Relaxed structures: Pb2TiSnO6

In Pb2TiSnO6, every Pb atom was replaced by Ca, Sr or Ba. Each began in the structure of Pb2TiSnO6, and the atoms and the lattice relaxed within its symmetry.

Ca2TiSnO6 (Fm-3m), unstable to distortion according to a learned potential, relaxed in r2SCAN:
{"group": "Fm-3m", "cell": {"a": 7.871}, "sites": [["Ca", "8c", 0.25, 0.25, 0.25], ["O", "24e", 0, 0, 0.2447], ["Sn", "4b", 0, 0, 0.5], ["Ti", "4a", 0, 0, 0]]}

Ca2TiSnO6 (Fm-3m), unstable to distortion according to a learned potential, relaxed in r2SCAN+rVV10:
{"group": "Fm-3m", "cell": {"a": 7.853}, "sites": [["Ca", "8c", 0.25, 0.25, 0.25], ["O", "24e", 0, 0, 0.2447], ["Sn", "4b", 0, 0, 0.5], ["Ti", "4a", 0, 0, 0]]}

Sr2TiSnO6 (Fm-3m), unstable to distortion according to a learned potential, relaxed in r2SCAN+rVV10:
{"group": "Fm-3m", "cell": {"a": 7.947}, "sites": [["O", "24e", 0, 0, 0.2445], ["Sn", "4b", 0, 0, 0.5], ["Sr", "8c", 0.25, 0.25, 0.25], ["Ti", "4a", 0, 0, 0]]}

Ba2TiSnO6 (Fm-3m), relaxed in r2SCAN+rVV10:
{"group": "Fm-3m", "cell": {"a": 8.099}, "sites": [["Ba", "8c", 0.25, 0.25, 0.25], ["O", "24e", 0, 0, 0.2441], ["Sn", "4b", 0, 0, 0.5], ["Ti", "4a", 0, 0, 0]]}

Ca2TiSnO6 (Fm-3m), held on the lattice of Pb2TiSnO6, relaxed in r2SCAN:
{"group": "Fm-3m", "cell": {"a": 8.011}, "sites": [["Ca", "8c", 0.25, 0.25, 0.25], ["O", "24e", 0, 0, 0.2447], ["Sn", "4b", 0, 0, 0.5], ["Ti", "4a", 0, 0, 0]]}

Ca2TiSnO6 (Fm-3m), held on the lattice of Pb2TiSnO6, relaxed in PBEsol:
{"group": "Fm-3m", "cell": {"a": 7.991}, "sites": [["Ca", "8c", 0.25, 0.25, 0.25], ["O", "24e", 0, 0, 0.2441], ["Sn", "4b", 0, 0, 0.5], ["Ti", "4a", 0, 0, 0]]}

Ca2TiSnO6 (Fm-3m), held on the lattice of Pb2TiSnO6, relaxed in r2SCAN+rVV10:
{"group": "Fm-3m", "cell": {"a": 7.988}, "sites": [["Ca", "8c", 0.25, 0.25, 0.25], ["O", "24e", 0, 0, 0.2447], ["Sn", "4b", 0, 0, 0.5], ["Ti", "4a", 0, 0, 0]]}
